Relaxed structures: La4SnSe3

In La4SnSe3, one Sn atom in 4 was replaced by Ti, In or Sb. All runs used one cell of 32 atoms, in which the atoms and the lattice relaxed.

Ti substituting for Sn in La4SnSe3 (I4/mmm), 1 in 4, spin-polarized, relaxed in r2SCAN (doubtful: the run may have ended in a false, metastable or unconverged electronic or spin state):
{"group": "I4/mmm", "cell": {"a": 8.788, "c": 24.944}, "sites": [["La", "4e", 0, 0, 0.1224], ["La", "4e", 0, 0, 0.3722], ["La", "8f", 0.25, 0.25, 0.25], ["La", "8g", 0, 0.5, 0.1231], ["La", "8h", 0.2411, 0.2411, 0], ["Se", "4c", 0, 0.5, 0], ["Se", "4e", 0, 0, 0.2469], ["Se", "16m", 0.248, 0.248, 0.3745], ["Sn", "2b", 0, 0, 0.5], ["Sn", "4d", 0, 0.5, 0.25], ["Ti", "2a", 0, 0, 0]]}

Ti substituting for Sn in La4SnSe3 (I4/mmm), 1 in 4, spin-polarized, relaxed in PBEsol:
{"group": "I4/mmm", "cell": {"a": 8.66, "c": 24.541}, "sites": [["La", "4e", 0, 0, 0.1242], ["La", "4e", 0, 0, 0.3711], ["La", "8f", 0.25, 0.25, 0.25], ["La", "8g", 0, 0.5, 0.122], ["La", "8h", 0.2448, 0.2448, 0], ["Se", "4c", 0, 0.5, 0], ["Se", "4e", 0, 0, 0.2474], ["Se", "16m", 0.2486, 0.2486, 0.3747], ["Sn", "2b", 0, 0, 0.5], ["Sn", "4d", 0, 0.5, 0.25], ["Ti", "2a", 0, 0, 0]]}

In substituting for Sn in La4SnSe3 (I4/mmm), 1 in 4, relaxed in r2SCAN:
{"group": "I4/mmm", "cell": {"a": 8.83, "c": 24.996}, "sites": [["In", "2a", 0, 0, 0], ["La", "4e", 0, 0, 0.1269], ["La", "4e", 0, 0, 0.3731], ["La", "8f", 0.25, 0.25, 0.25], ["La", "8g", 0, 0.5, 0.1228], ["La", "8h", 0.2495, 0.2495, 0], ["Se", "4c", 0, 0.5, 0], ["Se", "4e", 0, 0, 0.25], ["Se", "16m", 0.2497, 0.2497, 0.3748], ["Sn", "2b", 0, 0, 0.5], ["Sn", "4d", 0, 0.5, 0.25]]}

In substituting for Sn in La4SnSe3 (I4/mmm), 1 in 4, relaxed in PBEsol:
{"group": "I4/mmm", "cell": {"a": 8.687, "c": 24.609}, "sites": [["In", "2a", 0, 0, 0], ["La", "4e", 0, 0, 0.1284], ["La", "4e", 0, 0, 0.372], ["La", "8f", 0.25, 0.25, 0.25], ["La", "8g", 0, 0.5, 0.1218], ["La", "8h", 0.25, 0.25, 0.5], ["Se", "4c", 0, 0.5, 0], ["Se", "4e", 0, 0, 0.25], ["Se", "16m", 0.2498, 0.2498, 0.3749], ["Sn", "2b", 0, 0, 0.5], ["Sn", "4d", 0, 0.5, 0.25]]}

Sb substituting for Sn in La4SnSe3 (I4/mmm), 1 in 4, relaxed in r2SCAN:
{"group": "I4/mmm", "cell": {"a": 8.835, "c": 24.958}, "sites": [["La", "4e", 0, 0, 0.1274], ["La", "4e", 0, 0, 0.3732], ["La", "8f", 0.25, 0.25, 0.25], ["La", "8g", 0, 0.5, 0.1233], ["La", "8h", 0.2489, 0.2489, 0.5], ["Sb", "2a", 0, 0, 0], ["Se", "4c", 0, 0.5, 0], ["Se", "4e", 0, 0, 0.25], ["Se", "16m", 0.2496, 0.2496, 0.1248], ["Sn", "2b", 0, 0, 0.5], ["Sn", "4d", 0, 0.5, 0.25]]}

Sb substituting for Sn in La4SnSe3 (I4/mmm), 1 in 4, relaxed in PBEsol:
{"group": "I4/mmm", "cell": {"a": 8.697, "c": 24.579}, "sites": [["La", "4e", 0, 0, 0.1281], ["La", "4e", 0, 0, 0.3723], ["La", "8f", 0.25, 0.25, 0.25], ["La", "8g", 0, 0.5, 0.1223], ["La", "8h", 0.2494, 0.2494, 0.5], ["Sb", "2a", 0, 0, 0], ["Se", "4c", 0, 0.5, 0], ["Se", "4e", 0, 0, 0.25], ["Se", "16m", 0.2497, 0.2497, 0.1249], ["Sn", "2b", 0, 0, 0.5], ["Sn", "4d", 0, 0.5, 0.25]]}
